K2TlCl3 (Immm)

The starting structure is a calculated one from the Alexandria database (agm003419255).

How was it computed?
Structure relaxed by HSE06 in our DFT code. Relaxed separately: r2SCAN (our DFT code), rVV10+SOC (our DFT code) and the machine-learned potential PET-OMAD-S.

Computing times, on virtual CPUs of a shared AMD EPYC server
Method | k-points | One run
HSE06 (our DFT code) | 6×6×6 | 52 s on 4 CPUs
HSE06 (VASP) | 4×4×4 | not given
r2SCAN (our DFT code) | 6×6×6 | 54 s on 1 CPU
rVV10+SOC (our DFT code) | 6×6×6 | 61 s on 1 CPU
r2SCAN-L (VASP) | 6×6×6 | not given
r2SCAN+D3(BJ)-ATM (our DFT code) | 6×6×6 | 41 s on 1 CPU
HISS (our DFT code) | 4×4×4 | 70 s on 1 CPU
PET-OMAD-S | n/a | under 1 s on 1 CPU
One run is the wall time to compute the 6-atom cell from scratch, at fixed geometry with those k-points, plus any analysis of its bands, orbitals and charges, which differs between methods. Semilocal runs correct the energies, forces and stresses of HSE06 (VASP) and HISS (our DFT code) for a coarse k-mesh, and a single run's time leaves them out.

Where are the atoms?
Orthorhombic, Immm (No. 71), with a = 4.523 Å, b = 6.399 Å, c = 13.612 Å
Cl 2d (0, 1/2, 0), 4j (1/2, 0, 0.1719)
K 4i (0, 0, 0.3344)
Tl 2a (0, 0, 0)

K has 6 Cl at 3.16 to 3.20 Å; Tl has 6 Cl at 3.20 to 3.25 Å.

What is known of its stability?
At 0 K, PET-OMAD-S finds no imaginary vibration in a supercell of 24 atoms.

What does the calculation predict?
Property | HSE06 | r2SCAN | rVV10+SOC | PET-OMAD-S
Band gap (eV) | 4.91 | 4.37 | 3.31 | n/a
Formation energy (eV/atom) | −1.750 | −1.883 | −1.805 | −1.646
Volume per atom (Å³) | 32.84 | 31.90 | 31.14 | 30.85
Bulk modulus (GPa) | n/a | n/a | n/a | 19

In HSE06 the gap is nearly direct; the conduction edge is mainly Tl p.